Crystal record: CrV2MoN4 (P3m1)

The starting structure is that of MoN (P6_3/mmc), with 1/2 of the Mo replaced by V and 1/4 of the Mo replaced by Cr in one ordered arrangement.

How was it computed?
We optimised the atoms and lattice with plane-wave PBEsol in our DFT code, keeping the symmetry. We then ran the hybrid HSE06 (our DFT code) on the result. For comparison we relaxed it with the machine-learned potential PET-OMat-S.

Computing times, on virtual CPUs of a shared AMD EPYC server
Method | k-points | One run
PBEsol (our DFT code) | 17×17×4 | 46 s on 1 CPU
r2SCAN (our DFT code) | 17×17×4 | 54 s on 1 CPU
HISS (our DFT code) | 9×9×2 | 52 s on 2 CPUs
HSE06 (our DFT code) | 16×16×4 | 61 s on 8 CPUs
HSE06 (VASP) | 9×9×2 | not given
PET-OMat-S | n/a | under 1 s on 1 CPU
One run is the wall time to compute the 8-atom cell from scratch, at fixed geometry with those k-points, plus any analysis of its bands, orbitals and charges, which differs between methods.

The properties listed below are for a state with no moment on Cr. HSE06 tends to make a metal's bands too wide and its moments too large, so a GGA is often nearer to measurement. The density of states is a broadened average over interpolated bands, and can be 20% or more from the value at the Fermi level itself.

Where are the atoms?
The crystal is trigonal (P3m1). Its primitive cell in POSCAR format:
CrV2MoN4
1.0
2.7288 0 0
-1.3644 2.3632 0
0 0 10.6561
N V Cr Mo
4 2 1 1
Direct
0.3333 0.6667 0.3642
0.6667 0.3333 0.6404
0.6667 0.3333 0.8748
0.3333 0.6667 0.1223
0 0 0.2437
0 0 0.9977
0 0 0.756
0 0 0.5009

What is known of its stability?
At 0 K, PBEsol finds no imaginary vibration at the zone centre.

What does the calculation predict?
Property | Method and value
Formation energy (eV/atom) | PBEsol gives −0.973, PET-OMat-S gives −0.849
Volume per atom (Å³) | PBEsol gives 8.59, PET-OMat-S gives 8.84
Bulk modulus (GPa) | PBEsol gives 368, PET-OMat-S gives 350
Density of states at E_F (states/eV per atom) | PBEsol gives 0.44, HSE06 gives 0.32
Shear modulus (GPa) | PBEsol gives 264, PET-OMat-S gives 238
Debye temperature from elasticity (K) | PBEsol gives 961, PET-OMat-S gives 917

It has no band gap in PBEsol, and the states at the Fermi level are mainly V d and Cr d. It has none in HSE06 either.